Relaxed structures: Sc3InN4

Hydrostatic pressure was applied to Sc3InN4. The atoms and the lattice relaxed at each pressure.

Sc3InN4 (Pm-3m), relaxed in optB86b-vdW (VASP):
{"group": "Pm-3m", "cell": {"a": 4.545}, "sites": [["In", "1a", 0, 0, 0], ["N", "1b", 0.5, 0.5, 0.5], ["N", "3d", 0, 0, 0.5], ["Sc", "3c", 0, 0.5, 0.5]]}

Sc3InN4 (Pm-3m), at 2.5 GPa, relaxed in r2SCAN (VASP):
{"group": "Pm-3m", "cell": {"a": 4.535}, "sites": [["In", "1a", 0, 0, 0], ["N", "1b", 0.5, 0.5, 0.5], ["N", "3d", 0, 0, 0.5], ["Sc", "3c", 0, 0.5, 0.5]]}

Sc3InN4 (Pm-3m), at 2.5 GPa, relaxed in PBEsol (Quantum ESPRESSO):
{"group": "Pm-3m", "cell": {"a": 4.499}, "sites": [["In", "1a", 0, 0, 0], ["N", "1b", 0.5, 0.5, 0.5], ["N", "3d", 0, 0, 0.5], ["Sc", "3c", 0, 0.5, 0.5]]}

Sc3InN4 (Pm-3m), at 2.5 GPa, relaxed in optB86b-vdW (VASP):
{"group": "Pm-3m", "cell": {"a": 4.527}, "sites": [["In", "1a", 0, 0, 0], ["N", "1b", 0.5, 0.5, 0.5], ["N", "3d", 0, 0, 0.5], ["Sc", "3c", 0, 0.5, 0.5]]}

Sc3InN4 (Pm-3m), at 5 GPa, relaxed in r2SCAN (VASP):
{"group": "Pm-3m", "cell": {"a": 4.518}, "sites": [["In", "1a", 0, 0, 0], ["N", "1b", 0.5, 0.5, 0.5], ["N", "3d", 0, 0, 0.5], ["Sc", "3c", 0, 0.5, 0.5]]}

Sc3InN4 (Pm-3m), at 5 GPa, relaxed in PBEsol (Quantum ESPRESSO):
{"group": "Pm-3m", "cell": {"a": 4.482}, "sites": [["In", "1a", 0, 0, 0], ["N", "1b", 0.5, 0.5, 0.5], ["N", "3d", 0, 0, 0.5], ["Sc", "3c", 0, 0.5, 0.5]]}

Sc3InN4 (Pm-3m), at 5 GPa, relaxed in optB86b-vdW (VASP):
{"group": "Pm-3m", "cell": {"a": 4.509}, "sites": [["In", "1a", 0, 0, 0], ["N", "1b", 0.5, 0.5, 0.5], ["N", "3d", 0, 0, 0.5], ["Sc", "3c", 0, 0.5, 0.5]]}

Sc3InN4 (Pm-3m), at 7.5 GPa, relaxed in r2SCAN (VASP):
{"group": "Pm-3m", "cell": {"a": 4.502}, "sites": [["In", "1a", 0, 0, 0], ["N", "1b", 0.5, 0.5, 0.5], ["N", "3d", 0, 0, 0.5], ["Sc", "3c", 0, 0.5, 0.5]]}

Sc3InN4 (Pm-3m), at 7.5 GPa, relaxed in PBEsol (Quantum ESPRESSO):
{"group": "Pm-3m", "cell": {"a": 4.465}, "sites": [["In", "1a", 0, 0, 0], ["N", "1b", 0.5, 0.5, 0.5], ["N", "3d", 0, 0, 0.5], ["Sc", "3c", 0, 0.5, 0.5]]}

Sc3InN4 (Pm-3m), at 7.5 GPa, relaxed in optB86b-vdW (VASP):
{"group": "Pm-3m", "cell": {"a": 4.492}, "sites": [["In", "1a", 0, 0, 0], ["N", "1b", 0.5, 0.5, 0.5], ["N", "3d", 0, 0, 0.5], ["Sc", "3c", 0, 0.5, 0.5]]}
